Relaxed structures: Fe2Si

Biaxial strain was applied to Fe2Si in the (0001) plane. Positive strain is tensile. The atoms and the rest of the lattice relaxed, so that the only stress is the imposed one.

Fe2Si (P-3m1), spin-polarized, relaxed in LDA (VASP):
{"group": "P-3m1", "cell": {"a": 3.856, "c": 4.74}, "sites": [["Fe", "1a", 0, 0, 0], ["Fe", "1b", 0, 0, 0.5], ["Fe", "2d", "1/3", "2/3", 0.1772], ["Si", "2d", "1/3", "2/3", 0.6806]]}

Fe2Si (P-3m1), spin-polarized, relaxed in TM (VASP):
{"group": "P-3m1", "cell": {"a": 3.89, "c": 4.785}, "sites": [["Fe", "1a", 0, 0, 0], ["Fe", "1b", 0, 0, 0.5], ["Fe", "2d", "1/3", "2/3", 0.1777], ["Si", "2d", "1/3", "2/3", 0.6789]]}

Fe2Si (P-3m1), spin-polarized, relaxed in HISS (our DFT code) (doubtful):
{"group": "P-3m1", "cell": {"a": 4.038, "c": 5.068}, "sites": [["Fe", "1a", 0, 0, 0], ["Fe", "1b", 0, 0, 0.5], ["Fe", "2d", "1/3", "2/3", 0.1863], ["Si", "2d", "1/3", "2/3", 0.682]]}

Fe2Si (P-3m1), -0.5% biaxial strain in the (0001) plane, spin-polarized, relaxed in LDA (VASP):
{"group": "P-3m1", "cell": {"a": 3.837, "c": 4.756}, "sites": [["Fe", "1a", 0, 0, 0], ["Fe", "1b", 0, 0, 0.5], ["Fe", "2d", "1/3", "2/3", 0.177], ["Si", "2d", "1/3", "2/3", 0.6804]]}

Fe2Si (P-3m1), -0.5% biaxial strain in the (0001) plane, spin-polarized, relaxed in TM (VASP):
{"group": "P-3m1", "cell": {"a": 3.87, "c": 4.799}, "sites": [["Fe", "1a", 0, 0, 0], ["Fe", "1b", 0, 0, 0.5], ["Fe", "2d", "1/3", "2/3", 0.1775], ["Si", "2d", "1/3", "2/3", 0.6786]]}

Fe2Si (P-3m1), -0.5% biaxial strain in the (0001) plane, spin-polarized, relaxed in HISS (our DFT code) (doubtful):
{"group": "P-3m1", "cell": {"a": 4.018, "c": 5.08}, "sites": [["Fe", "1a", 0, 0, 0], ["Fe", "1b", 0, 0, 0.5], ["Fe", "2d", "1/3", "2/3", 0.1863], ["Si", "2d", "1/3", "2/3", 0.6818]]}

Fe2Si (P-3m1), +0.5% biaxial strain in the (0001) plane, spin-polarized, relaxed in LDA (VASP):
{"group": "P-3m1", "cell": {"a": 3.875, "c": 4.724}, "sites": [["Fe", "1a", 0, 0, 0], ["Fe", "1b", 0, 0, 0.5], ["Fe", "2d", "1/3", "2/3", 0.1774], ["Si", "2d", "1/3", "2/3", 0.6809]]}

Fe2Si (P-3m1), +0.5% biaxial strain in the (0001) plane, spin-polarized, relaxed in TM (VASP):
{"group": "P-3m1", "cell": {"a": 3.909, "c": 4.772}, "sites": [["Fe", "1a", 0, 0, 0], ["Fe", "1b", 0, 0, 0.5], ["Fe", "2d", "1/3", "2/3", 0.1779], ["Si", "2d", "1/3", "2/3", 0.6792]]}

Fe2Si (P-3m1), +0.5% biaxial strain in the (0001) plane, spin-polarized, relaxed in HISS (our DFT code) (doubtful):
{"group": "P-3m1", "cell": {"a": 4.058, "c": 5.055}, "sites": [["Fe", "1a", 0, 0, 0], ["Fe", "1b", 0, 0, 0.5], ["Fe", "2d", "1/3", "2/3", 0.1864], ["Si", "2d", "1/3", "2/3", 0.6822]]}

Fe2Si (P-3m1), +1% biaxial strain in the (0001) plane, spin-polarized, relaxed in LDA (VASP):
{"group": "P-3m1", "cell": {"a": 3.895, "c": 4.71}, "sites": [["Fe", "1a", 0, 0, 0], ["Fe", "1b", 0, 0, 0.5], ["Fe", "2d", "1/3", "2/3", 0.1775], ["Si", "2d", "1/3", "2/3", 0.6811]]}

Fe2Si (P-3m1), +1% biaxial strain in the (0001) plane, spin-polarized, relaxed in TM (VASP):
{"group": "P-3m1", "cell": {"a": 3.929, "c": 4.76}, "sites": [["Fe", "1a", 0, 0, 0], ["Fe", "1b", 0, 0, 0.5], ["Fe", "2d", "1/3", "2/3", 0.1781], ["Si", "2d", "1/3", "2/3", 0.6795]]}

Fe2Si (P-3m1), +1% biaxial strain in the (0001) plane, spin-polarized, relaxed in r2SCAN (VASP) (doubtful):
{"group": "P-3m1", "cell": {"a": 3.944, "c": 4.861}, "sites": [["Fe", "1a", 0, 0, 0], ["Fe", "1b", 0, 0, 0.5], ["Fe", "2d", "1/3", "2/3", 0.1909], ["Si", "2d", "1/3", "2/3", 0.692]]}

Fe2Si (P-3m1), +1% biaxial strain in the (0001) plane, spin-polarized, relaxed in HISS (our DFT code) (doubtful):
{"group": "P-3m1", "cell": {"a": 4.079, "c": 5.046}, "sites": [["Fe", "1a", 0, 0, 0], ["Fe", "1b", 0, 0, 0.5], ["Fe", "2d", "1/3", "2/3", 0.1865], ["Si", "2d", "1/3", "2/3", 0.6825]]}

Fe2Si (P-3m1), +1% biaxial strain in the (0001) plane, spin-polarized, relaxed in HSE06 (our DFT code) (doubtful):
{"group": "P-3m1", "cell": {"a": 4.065, "c": 5.054}, "sites": [["Fe", "1a", 0, 0, 0], ["Fe", "1b", 0, 0, 0.5], ["Fe", "2d", "1/3", "2/3", 0.2032], ["Si", "2d", "1/3", "2/3", 0.7145]]}

Fe2Si (P-3m1), +1% biaxial strain in the (0001) plane, other dimensions held, spin-polarized, relaxed in LDA (VASP):
{"group": "P-3m1", "cell": {"a": 3.895, "c": 4.74}, "sites": [["Fe", "1a", 0, 0, 0], ["Fe", "1b", 0, 0, 0.5], ["Fe", "2d", "1/3", "2/3", 0.1775], ["Si", "2d", "1/3", "2/3", 0.6813]]}

Fe2Si (P-3m1), +1% biaxial strain in the (0001) plane, other dimensions held, spin-polarized, relaxed in TM (VASP):
{"group": "P-3m1", "cell": {"a": 3.929, "c": 4.785}, "sites": [["Fe", "1a", 0, 0, 0], ["Fe", "1b", 0, 0, 0.5], ["Fe", "2d", "1/3", "2/3", 0.1783], ["Si", "2d", "1/3", "2/3", 0.6798]]}

Fe2Si (P-3m1), +1% biaxial strain in the (0001) plane, other dimensions held, spin-polarized, relaxed in HISS (our DFT code) (doubtful):
{"group": "P-3m1", "cell": {"a": 4.079, "c": 5.066}, "sites": [["Fe", "1a", 0, 0, 0], ["Fe", "1b", 0, 0, 0.5], ["Fe", "2d", "1/3", "2/3", 0.1864], ["Si", "2d", "1/3", "2/3", 0.6822]]}
